Relaxed structures: NiPS4

In a sheet of NiPS4, every Ni atom was replaced by V or Fe. Each began in the structure of NiPS4, and the atoms and the in-plane lattice relaxed within its symmetry.

A sheet of NiPS4, relaxed in LDA (our DFT code):
12
Lattice="6.298 -0.0493 0 -2.3811 5.8307 0 0 0 16.5019" pbc="T T F"
S 2.242 0.627 6.576
S 4.166 3.467 6.576
S 5.504 0.489 7.112
P 3.825 1.626 7.318
S 0.927 3.59 7.341
Ni 1.006 1.486 8.251
Ni 2.91 4.296 8.251
S 2.99 2.192 9.161
P 0.092 4.155 9.184
S -1.587 5.293 9.39
S -0.249 2.315 9.926
S 1.675 5.154 9.926

A sheet of NiPS4, relaxed in PBE (SIESTA):
12
Lattice="6.5 0.0018 0 -2.4085 6.0373 0 0 0 16.5019" pbc="T T F"
S 2.32 0.734 6.489
S 4.27 3.612 6.489
S 5.656 0.574 7.1
P 3.937 1.739 7.263
S 0.957 3.757 7.339
Ni 1.057 1.561 8.251
Ni 3.034 4.478 8.251
S 3.135 2.282 9.163
P 0.155 4.301 9.239
S -1.564 5.465 9.402
S -0.178 2.427 10.013
S 1.771 5.305 10.013

A sheet of VPS4, relaxed in LDA (our DFT code):
12
Lattice="6.4163 -0.3664 0 -2.7195 5.8231 0 0 0 16.5441" pbc="T T F"
S 2.062 0.495 6.455
S 4.002 3.358 6.455
S 5.392 0.328 6.93
P 3.62 1.528 7.253
S 0.753 3.471 7.415
V 0.758 1.119 8.272
V 2.938 4.337 8.272
S 2.944 1.986 9.129
P 0.077 3.928 9.291
S -1.695 5.129 9.614
S -0.305 2.099 10.089
S 1.635 4.962 10.089

A sheet of VPS4, relaxed in PBE (SIESTA):
12
Lattice="6.6202 -0.363 0 -2.7919 6.0136 0 0 0 16.5441" pbc="T T F"
S 2.132 0.565 6.401
S 4.095 3.461 6.401
S 5.577 0.344 6.913
P 3.734 1.592 7.234
S 0.781 3.593 7.395
V 0.787 1.161 8.272
V 3.041 4.489 8.272
S 3.047 2.058 9.149
P 0.094 4.058 9.31
S -1.749 5.307 9.631
S -0.266 2.19 10.143
S 1.696 5.086 10.143

A sheet of FePS4, relaxed in LDA (our DFT code):
12
Lattice="6.4097 -0.6134 0 -2.9464 5.7253 0 0 0 16.5481" pbc="T T F"
S 5.514 -0.007 6.972
S 2.335 0.197 7.003
S 4.146 2.87 7.003
S 1.008 3.046 7.127
P 3.996 1.022 8.251
Fe 0.751 1.108 8.274
Fe 2.713 4.004 8.274
P -0.533 4.09 8.297
S 2.455 2.066 9.421
S -0.682 2.242 9.545
S 1.128 4.914 9.545
S -2.051 5.119 9.576

A sheet of FePS4, relaxed in PBE (SIESTA):
12
Lattice="6.5746 -0.6232 0 -3.0167 5.8748 0 0 0 16.5481" pbc="T T F"
S 5.665 -0.007 6.938
S 2.402 0.205 6.977
S 4.258 2.945 6.977
S 1.027 3.135 7.092
P 4.105 1.05 8.251
Fe 0.774 1.143 8.274
Fe 2.783 4.108 8.274
P -0.547 4.202 8.297
S 2.531 2.116 9.457
S -0.7 2.307 9.571
S 1.156 5.046 9.571
S -2.107 5.258 9.61

A sheet of FePS4, held on the lattice of NiPS4, spin-polarized, relaxed in LDA (our DFT code):
12
Lattice="6.2978 -0.049 0 -2.3808 5.8307 0 0 0 16.5019" pbc="T T F"
S 2.23 0.616 6.599
S 4.172 3.482 6.599
S 5.528 0.472 7.131
P 3.822 1.629 7.347
S 0.995 3.543 7.365
Fe 0.978 1.444 8.251
Fe 2.939 4.337 8.251
S 2.922 2.238 9.137
P 0.095 4.153 9.155
S -1.611 5.309 9.371
S -0.255 2.3 9.903
S 1.687 5.166 9.903

A sheet of FePS4, held on the lattice of NiPS4, spin-polarized, relaxed in PBE (SIESTA):
12
Lattice="6.5002 0.0026 0 -2.4079 6.0378 0 0 0 16.5019" pbc="T T F"
S 2.312 0.704 6.517
S 4.296 3.632 6.517
S 5.687 0.553 7.129
P 3.931 1.743 7.281
S 1.038 3.703 7.367
Fe 1.032 1.524 8.251
Fe 3.06 4.517 8.251
S 3.054 2.337 9.134
P 0.161 4.297 9.221
S -1.595 5.487 9.373
S -0.204 2.408 9.985
S 1.78 5.337 9.985
